Relaxed structures: TaSiC2

One point defect at a time was put into TaSiC2: C vacancy (next to 4 Ta); Si vacancy (site 1 of 2); Si-on-Ta antisite (site 2 of 2). The perfect cell has 32 atoms. Its lattice was held, and the atoms relaxed.

A neutral C vacancy (next to 4 Ta) in TaSiC2 (P3m1), 32-atom cell, relaxed in PBE (VASP):
{"group": "P3m1", "cell": {"a": 6.442, "c": 11.021}, "sites": [["C", "1b", "1/3", "2/3", 0.5183], ["C", "1b", "1/3", "2/3", 0.9774], ["C", "1c", "2/3", "1/3", 0.7548], ["C", "3d", 0.1667, 0.3335, 0.752], ["C", "3d", 0.3313, 0.1657, 0.985], ["C", "3d", 0.3377, 0.1689, 0.5239], ["C", "3d", 0.505, 0.01, 0.2409], ["Si", "1b", "1/3", "2/3", 0.698], ["Si", "1c", "2/3", "1/3", 0.9349], ["Si", "3d", 0.1646, 0.3293, 0.9307], ["Si", "3d", 0.3339, 0.1669, 0.6998], ["Ta", "1a", 0, 0, 0.4433], ["Ta", "1b", "1/3", "2/3", 0.1691], ["Ta", "3d", 0.2914, 0.1457, 0.1885], ["Ta", "3d", 0.5005, 0.001, 0.4331]]}

A neutral Si vacancy (site 1 of 2) in TaSiC2 (P3m1), 32-atom cell, relaxed in PBE (VASP):
{"group": "P3m1", "cell": {"a": 6.442, "c": 11.021}, "sites": [["C", "1a", 0, 0, 0.52], ["C", "1a", 0, 0, 0.9782], ["C", "1b", "1/3", "2/3", 0.7447], ["C", "1c", "2/3", "1/3", 0.2611], ["C", "3d", 0.0035, 0.5017, 0.5264], ["C", "3d", 0.1668, 0.3336, 0.249], ["C", "3d", 0.3312, 0.1656, 0.75], ["C", "3d", 0.5223, 0.0447, 0.9863], ["Si", "1a", 0, 0, 0.6967], ["Si", "3d", 0.0061, 0.503, 0.7039], ["Si", "3d", 0.3304, 0.1652, 0.9245], ["Ta", "1a", 0, 0, 0.1744], ["Ta", "1c", "2/3", "1/3", 0.4472], ["Ta", "3d", 0.1687, 0.3375, 0.4389], ["Ta", "3d", 0.5039, 0.0079, 0.1734]]}

A neutral Si-on-Ta antisite (site 2 of 2) in TaSiC2 (P3m1), 32-atom cell, relaxed in PBE (VASP):
{"group": "P3m1", "cell": {"a": 6.442, "c": 11.021}, "sites": [["C", "1a", 0, 0, 0.5189], ["C", "1a", 0, 0, 0.9904], ["C", "1b", "1/3", "2/3", 0.7543], ["C", "1c", "2/3", "1/3", 0.242], ["C", "3d", 0.1495, 0.2989, 0.2422], ["C", "3d", 0.3313, 0.1657, 0.7542], ["C", "3d", 0.5004, 0.0009, 0.9833], ["C", "3d", 0.5017, 0.0034, 0.5251], ["Si", "1a", 0, 0, 0.1682], ["Si", "1a", 0, 0, 0.697], ["Si", "1b", "1/3", "2/3", 0.9324], ["Si", "3d", 0.0003, 0.5001, 0.7002], ["Si", "3d", 0.3334, 0.1667, 0.9317], ["Ta", "1c", "2/3", "1/3", 0.4359], ["Ta", "3d", 0.013, 0.5065, 0.1817], ["Ta", "3d", 0.1701, 0.3401, 0.4378]]}
